Relaxed structures: NaTaO3

In NaTaO3, every Na atom was replaced by Li, K or Tl. Each began in the structure of NaTaO3, and the atoms and the lattice relaxed within its symmetry.

NaTaO3 (Fd-3m), relaxed in r2SCAN (VASP):
{"group": "Fd-3m", "origin": 2, "cell": {"a": 10.415}, "sites": [["Na", "16c", 0, 0, 0], ["O", "48f", 0.0697, 0.375, 0.875], ["Ta", "16d", 0, 0, 0.5]]}

NaTaO3 (Fd-3m), relaxed in LAK (VASP):
{"group": "Fd-3m", "origin": 2, "cell": {"a": 10.459}, "sites": [["Na", "16c", 0, 0, 0], ["O", "48f", 0.0697, 0.375, 0.875], ["Ta", "16d", 0, 0, 0.5]]}

LiTaO3 (Fd-3m), unstable to distortion according to a learned potential, relaxed in r2SCAN (VASP):
{"group": "Fd-3m", "origin": 2, "cell": {"a": 10.328}, "sites": [["Li", "16c", 0, 0, 0], ["O", "48f", 0.0727, 0.375, 0.875], ["Ta", "16d", 0, 0, 0.5]]}

LiTaO3 (Fd-3m), unstable to distortion according to a learned potential, relaxed in PBEsol (VASP):
{"group": "Fd-3m", "origin": 2, "cell": {"a": 10.314}, "sites": [["Li", "16c", 0, 0, 0], ["O", "48f", 0.073, 0.375, 0.875], ["Ta", "16d", 0, 0, 0.5]]}

LiTaO3 (Fd-3m), unstable to distortion according to a learned potential, relaxed in LAK (VASP):
{"group": "Fd-3m", "origin": 2, "cell": {"a": 10.396}, "sites": [["Li", "16c", 0, 0, 0], ["O", "48f", 0.0718, 0.375, 0.875], ["Ta", "16d", 0, 0, 0.5]]}

KTaO3 (Fd-3m), relaxed in r2SCAN (VASP):
{"group": "Fd-3m", "origin": 2, "cell": {"a": 10.594}, "sites": [["K", "16c", 0, 0, 0], ["O", "48f", 0.0635, 0.375, 0.875], ["Ta", "16d", 0, 0, 0.5]]}

KTaO3 (Fd-3m), relaxed in PBEsol (VASP):
{"group": "Fd-3m", "origin": 2, "cell": {"a": 10.575}, "sites": [["K", "16c", 0, 0, 0], ["O", "48f", 0.0637, 0.375, 0.875], ["Ta", "16d", 0, 0, 0.5]]}

KTaO3 (Fd-3m), relaxed in LAK (VASP):
{"group": "Fd-3m", "origin": 2, "cell": {"a": 10.64}, "sites": [["K", "16c", 0, 0, 0], ["O", "48f", 0.0637, 0.375, 0.875], ["Ta", "16d", 0, 0, 0.5]]}

TlTaO3 (Fd-3m), relaxed in r2SCAN (VASP):
{"group": "Fd-3m", "origin": 2, "cell": {"a": 10.675}, "sites": [["O", "48f", 0.0605, 0.375, 0.875], ["Ta", "16d", 0, 0, 0.5], ["Tl", "16c", 0, 0, 0]]}

TlTaO3 (Fd-3m), relaxed in PBEsol (VASP):
{"group": "Fd-3m", "origin": 2, "cell": {"a": 10.642}, "sites": [["O", "48f", 0.061, 0.375, 0.875], ["Ta", "16d", 0, 0, 0.5], ["Tl", "16c", 0, 0, 0]]}

TlTaO3 (Fd-3m), relaxed in LAK (VASP):
{"group": "Fd-3m", "origin": 2, "cell": {"a": 10.767}, "sites": [["O", "48f", 0.0596, 0.375, 0.875], ["Ta", "16d", 0, 0, 0.5], ["Tl", "16c", 0, 0, 0]]}
